Computed properties of LaLi2 (P6/mmm)

LaLi2 was modelled from LaCu2 (P6/mmm) by replacing Cu by Li.

How was it computed?
Quantum ESPRESSO relaxed the cell in PBE, with GBRV 1.5 ultrasoft PBE pseudopotentials, cutoffs of 50 Ry for the orbitals and 400 Ry for the density, and Gaussian smearing of 0.1 eV. A copy was also relaxed with the machine-learned potential PET-MAD-S 1.6 and PBEsol (VASP).

Computing times, on virtual CPUs of a shared server
Method | k-points | One run
PBE (Quantum ESPRESSO) | 9×9×9 | 3 min on 1 CPU
PBEsol (VASP) | 9×9×9 | not given
rSCAN (GPAW) | 9×9×9 | not given
PET-MAD-S 1.6 | n/a | under 1 s on 1 CPU
One run is the wall time to compute the 3-atom cell from scratch, at fixed geometry with those k-points, plus any analysis of its bands, orbitals and charges, which differs between methods.

The cell's proportions changed by 40% as it relaxed. The density of states is a broadened average over interpolated bands, and can be 20% or more from the value at the Fermi level itself. The Fermi velocity is from interpolated bands, which at times puts it 10 to 20% too low.

Where are the atoms?
The crystal is hexagonal (P6/mmm). Its primitive cell in POSCAR format:
LaLi2
1.0
5.2728 0 0
-2.6364 4.5663 0
0 0 3.3326
Li La
2 1
Direct
0.3333 0.6667 0.5
0.6667 0.3333 0.5
0 0 0

What does the calculation predict?
Property | Method and value
Formation energy (eV/atom) | PBE gives 0.109, PET-MAD-S 1.6 gives 0.080, PBEsol gives 0.134
Volume per atom (Å³) | PBE gives 26.75, PET-MAD-S 1.6 gives 26.54, PBEsol gives 25.66
Bulk modulus (GPa) | PET-MAD-S 1.6 gives 19
Density of states at E_F (states/eV per atom) | PBE gives 1.04, PBEsol gives 0.99
Shear modulus (GPa) | PET-MAD-S 1.6 gives 10
Debye temperature from elasticity (K) | PET-MAD-S 1.6 gives 193
Highest phonon at Γ (cm⁻¹) | PBE gives 276, PET-MAD-S 1.6 gives 302, PBEsol gives 288
Mean Fermi velocity (10⁵ m/s) | PBE gives 3.5, PBEsol gives 3.7

It has no band gap in PBE.

What is known of its stability?
At 0 K, PBE finds no imaginary vibration at the zone centre. In PBE it is unstable against its elements.